Relaxed structures from a DFT study of Ni on Li's site in LiNbO3 (R3c)

They can include metastable forms and reference structures, such as a clean host or a free molecule. Learned potentials proposed many of the starting structures, and made any amorphous part.

A periodic cell (Li15Nb16NiO48, charge +2, net moment 3 μB), relaxed in HSE06:
80
Lattice="-5.1376 -8.8986 0 -10.2753 0 0 -5.1376 -2.9662 -9.2559" pbc="T T T"
Ni -5.14 -2.969 -9.132
Nb -17.894 -10.362 -8.572
Nb -12.895 -10.312 -8.568
Nb -15.436 -6.008 -8.563
Nb -10.272 -5.93 -8.532
O -9.378 -10.649 -7.758
O -14.794 -4.361 -7.751
O -6.642 -2.8 -7.756
O -14.453 -10.6 -7.651
O -12.213 -8.852 -7.669
O -9.266 -7.239 -7.666
O -11.913 -6.162 -7.671
O -6.778 -6.161 -7.679
O -9.649 -4.404 -7.665
O -11.828 -2.789 -7.674
O -17.362 -8.88 -7.645
O -14.423 -7.223 -7.645
Li -10.272 -8.899 -6.992
Li -12.837 -4.45 -6.994
Li -7.706 -4.452 -6.996
Li -15.41 -8.899 -6.863
Nb -12.835 -7.395 -6.206
Nb -7.726 -7.412 -6.209
Nb -10.265 -2.978 -6.21
Nb -5.137 -2.962 -6.178
O -16.033 -10.344 -5.364
O -10.926 -10.343 -5.351
O -13.851 -8.712 -5.363
O -8.73 -8.728 -5.353
O -16.36 -7.637 -5.355
O -13.471 -5.873 -5.352
O -11.21 -7.623 -5.322
O -8.343 -5.89 -5.335
O -11.279 -4.278 -5.335
O -6.128 -4.289 -5.349
O -13.772 -3.157 -5.34
O -8.631 -3.192 -5.344
Li -12.879 -10.376 -4.654
Li -17.959 -10.341 -4.659
Li -10.274 -5.924 -4.664
Li -15.392 -5.96 -4.647
Nb -15.408 -8.895 -3.922
Nb -10.297 -8.885 -3.909
Nb -7.697 -4.47 -3.914
Nb -12.821 -4.425 -3.909
O -6.777 -9.119 -3.057
O -14.776 -7.369 -3.053
O -9.268 -1.313 -3.053
O -11.915 -9.107 -3.013
O -9.653 -7.376 -3.016
O -6.708 -5.765 -3.011
O -11.829 -5.746 -3.019
O -9.335 -4.684 -3.021
O -4.192 -4.671 -3.03
O -12.194 -2.927 -3.006
O -7.081 -2.933 -3.026
O -4.134 -1.299 -3.025
Li -12.855 -7.395 -2.394
Li -7.698 -7.434 -2.383
Li -10.246 -2.96 -2.387
Li -5.138 -2.971 -2.324
Nb -10.277 -5.925 -1.637
Nb -5.089 -5.905 -1.627
Nb -7.71 -1.531 -1.627
Nb -2.619 -1.449 -1.627
O -13.617 -8.904 -0.691
O -8.349 -8.839 -0.742
O -11.297 -7.252 -0.735
O -6.039 -7.336 -0.699
O -8.626 -6.151 -0.724
O -13.761 -6.147 -0.733
O -10.908 -4.39 -0.732
O -5.753 -4.425 -0.724
O -8.725 -2.808 -0.744
O -3.566 -2.767 -0.722
O -6.103 -1.7 -0.713
O -11.181 -1.548 -0.682
Li -7.669 -4.413 -0.022
Li -2.606 -4.426 -0.014
Li -5.129 -0.038 -0.012

A periodic cell (Li15Nb16NiO48, charge +3), relaxed in DD-RSH-CAM:
80
Lattice="-5.1376 -8.8986 0 -10.2753 0 0 -5.1376 -2.9662 -9.2559" pbc="T T T"
Ni -5.136 -2.965 -8.961
Nb -17.861 -10.382 -8.621
Nb -12.892 -10.275 -8.619
Nb -15.475 -6.026 -8.616
Nb -10.273 -5.929 -8.536
O -9.44 -10.723 -7.825
O -14.836 -4.259 -7.824
O -6.544 -2.816 -7.822
O -12.236 -8.851 -7.675
O -9.259 -7.216 -7.666
O -11.896 -6.175 -7.67
O -6.769 -6.172 -7.681
O -9.669 -4.41 -7.665
O -11.818 -2.772 -7.678
O -14.38 -10.643 -7.65
O -17.431 -8.918 -7.645
O -14.423 -7.137 -7.645
Li -10.293 -8.871 -7.011
Li -7.72 -4.479 -7.016
Li -12.803 -4.444 -7.014
Li -15.41 -8.898 -6.858
Nb -12.831 -7.374 -6.2
Nb -7.746 -7.42 -6.2
Nb -10.25 -2.993 -6.201
Nb -5.136 -2.964 -6.119
O -15.994 -10.349 -5.374
O -13.867 -8.675 -5.375
O -16.382 -7.668 -5.367
O -10.925 -10.35 -5.329
O -8.757 -8.714 -5.347
O -11.232 -7.638 -5.309
O -13.445 -5.857 -5.345
O -8.318 -5.903 -5.315
O -11.279 -4.253 -5.318
O -6.118 -4.287 -5.322
O -13.777 -3.154 -5.321
O -8.629 -3.225 -5.339
Li -12.907 -10.372 -4.665
Li -17.941 -10.323 -4.667
Li -15.38 -5.99 -4.664
Li -10.273 -5.929 -4.71
Nb -15.41 -8.895 -3.929
Nb -10.309 -8.895 -3.891
Nb -7.684 -4.478 -3.894
Nb -12.822 -4.413 -3.894
O -6.77 -9.139 -3.075
O -14.799 -7.367 -3.071
O -9.255 -1.296 -3.071
O -11.914 -9.113 -2.988
O -9.683 -7.371 -3.002
O -6.707 -5.762 -2.979
O -11.816 -5.721 -3.002
O -9.323 -4.706 -3.003
O -4.165 -4.697 -2.998
O -12.204 -2.925 -2.984
O -7.116 -2.943 -2.997
O -4.129 -1.262 -2.995
Li -12.875 -7.385 -2.452
Li -10.229 -2.949 -2.452
Li -7.711 -7.462 -2.45
Li -5.134 -2.962 -2.307
Nb -10.273 -5.925 -1.681
Nb -5.073 -5.943 -1.619
Nb -7.753 -1.527 -1.618
Nb -2.586 -1.416 -1.618
O -8.33 -8.815 -0.764
O -13.75 -6.172 -0.753
O -8.75 -2.804 -0.761
O -11.302 -7.243 -0.731
O -8.629 -6.161 -0.722
O -5.715 -4.464 -0.712
O -10.898 -4.386 -0.728
O -3.555 -2.715 -0.715
O -6.151 -1.716 -0.706
O -13.735 -8.932 -0.626
O -5.947 -7.428 -0.625
O -11.147 -1.435 -0.623
Li -7.654 -4.383 -0.032
Li -2.646 -4.432 -0.028
Li -5.108 -0.069 -0.03

A periodic cell (Li15Nb16NiO48, charge +2, net moment 1 μB), relaxed in DD-RSH-CAM:
80
Lattice="-5.1376 -8.8986 0 -10.2753 0 0 -5.1376 -2.9662 -9.2559" pbc="T T T"
Li -12.803 -7.364 -9.249
Li -7.75 -7.382 -9.244
Ni -5.149 -3.021 -9.167
Nb -17.732 -10.338 -8.725
Nb -12.873 -10.323 -8.562
Nb -15.428 -5.989 -8.544
Nb -10.285 -5.936 -8.536
O -14.432 -10.621 -7.663
O -17.381 -8.88 -7.687
O -12.234 -8.845 -7.675
O -14.407 -7.217 -7.65
O -9.262 -7.209 -7.661
O -11.906 -6.17 -7.673
O -6.768 -6.18 -7.675
O -14.829 -4.38 -7.713
O -9.675 -4.401 -7.679
O -11.834 -2.751 -7.677
O -6.606 -2.745 -7.72
O -9.348 -10.525 -7.643
Li -7.766 -4.495 -6.983
Li -12.864 -4.43 -6.977
Li -10.322 -8.804 -6.907
Li -15.393 -8.892 -6.841
Nb -12.851 -7.4 -6.217
Nb -7.735 -7.426 -6.216
Nb -10.274 -2.982 -6.214
Nb -5.202 -3.002 -6.154
O -16.007 -10.35 -5.359
O -13.869 -8.693 -5.363
O -8.749 -8.732 -5.369
O -16.379 -7.675 -5.366
O -13.812 -3.177 -5.381
O -8.648 -3.222 -5.352
O -10.927 -10.381 -5.314
O -11.229 -7.662 -5.35
O -13.455 -5.884 -5.347
O -8.328 -5.914 -5.333
O -11.296 -4.258 -5.349
O -6.16 -4.321 -5.312
Li -10.293 -5.949 -4.702
Li -12.895 -10.368 -4.623
Li -7.704 -10.355 -4.647
Li -15.382 -5.989 -4.61
Nb -15.425 -8.899 -3.919
Nb -10.291 -8.891 -3.903
Nb -7.678 -4.46 -3.911
Nb -12.835 -4.439 -3.915
O -6.771 -9.134 -3.054
O -14.811 -7.363 -3.069
O -11.911 -9.121 -3.021
O -9.669 -7.372 -3.042
O -11.834 -5.729 -3.029
O -6.715 -5.742 -2.999
O -9.348 -4.678 -3.03
O -4.19 -4.688 -3.04
O -12.239 -2.922 -3.04
O -7.116 -2.942 -3.02
O -9.262 -1.279 -3.038
O -4.137 -1.281 -3.023
Li -12.862 -7.39 -2.505
Li -7.688 -7.449 -2.358
Li -10.284 -2.892 -2.354
Li -5.127 -2.967 -2.294
Nb -10.199 -5.851 -1.69
Nb -5.101 -5.917 -1.61
Nb -7.713 -1.498 -1.606
Nb -2.6 -1.475 -1.623
O -11.223 -7.252 -0.755
O -13.537 -8.872 -0.675
O -8.294 -8.85 -0.729
O -6.058 -7.279 -0.708
O -13.759 -6.172 -0.742
O -8.623 -6.164 -0.74
O -10.873 -4.417 -0.722
O -5.731 -4.42 -0.722
O -8.724 -2.77 -0.729
O -3.59 -2.756 -0.727
O -11.206 -1.674 -0.731
O -6.105 -1.712 -0.72
Li -5.035 -0.088 -0.005
